Relaxed structures: LiF

The crystal structure of LiF was changed from rocksalt to wurtzite, zinc blende or Pm-3m. The composition was held, and the atoms and the lattice relaxed within each structure's symmetry.

LiF (Fm-3m), relaxed in r2SCAN (VASP):
{"group": "Fm-3m", "cell": {"a": 3.979}, "sites": [["F", "4b", 0, 0, 0.5], ["Li", "4a", 0, 0, 0]]}

LiF (Fm-3m), relaxed in PBEsol (ABINIT):
{"group": "Fm-3m", "cell": {"a": 4.015}, "sites": [["F", "4b", 0, 0, 0.5], ["Li", "4a", 0, 0, 0]]}

LiF (P63mc), relaxed in r2SCAN (VASP):
{"group": "P6_3mc", "cell": {"a": 3.068, "c": 4.806}, "sites": [["F", "2b", "1/3", "2/3", 0.994], ["Li", "2b", "1/3", "2/3", 0.381]]}

LiF (P63mc), relaxed in PBEsol (ABINIT):
{"group": "P6_3mc", "cell": {"a": 3.103, "c": 4.826}, "sites": [["F", "2b", "1/3", "2/3", 0.9927], ["Li", "2b", "1/3", "2/3", 0.3823]]}

LiF (P63mc), relaxed in LDA (GPAW):
{"group": "P6_3mc", "cell": {"a": 3.103, "c": 4.634}, "sites": [["F", "2b", "1/3", "2/3", 0.9863], ["Li", "2b", "1/3", "2/3", 0.3887]]}

LiF (F-43m), relaxed in r2SCAN (VASP):
{"group": "F-43m", "cell": {"a": 4.282}, "sites": [["F", "4d", 0.25, 0.25, 0.75], ["Li", "4a", 0, 0, 0]]}

LiF (F-43m), relaxed in PBEsol (ABINIT):
{"group": "F-43m", "cell": {"a": 4.321}, "sites": [["F", "4d", 0.25, 0.25, 0.75], ["Li", "4a", 0, 0, 0]]}

LiF (F-43m), relaxed in LDA (GPAW):
{"group": "F-43m", "cell": {"a": 4.272}, "sites": [["F", "4d", 0.25, 0.25, 0.75], ["Li", "4a", 0, 0, 0]]}

LiF (Pm-3m), unstable to distortion according to a learned potential, relaxed in r2SCAN (VASP):
{"group": "Pm-3m", "cell": {"a": 2.505}, "sites": [["F", "1b", 0.5, 0.5, 0.5], ["Li", "1a", 0, 0, 0]]}

LiF (Pm-3m), unstable to distortion according to a learned potential, relaxed in PBEsol (ABINIT):
{"group": "Pm-3m", "cell": {"a": 2.526}, "sites": [["F", "1b", 0.5, 0.5, 0.5], ["Li", "1a", 0, 0, 0]]}

LiF (Pm-3m), unstable to distortion according to a learned potential, relaxed in LDA (GPAW):
{"group": "Pm-3m", "cell": {"a": 2.483}, "sites": [["F", "1b", 0.5, 0.5, 0.5], ["Li", "1a", 0, 0, 0]]}
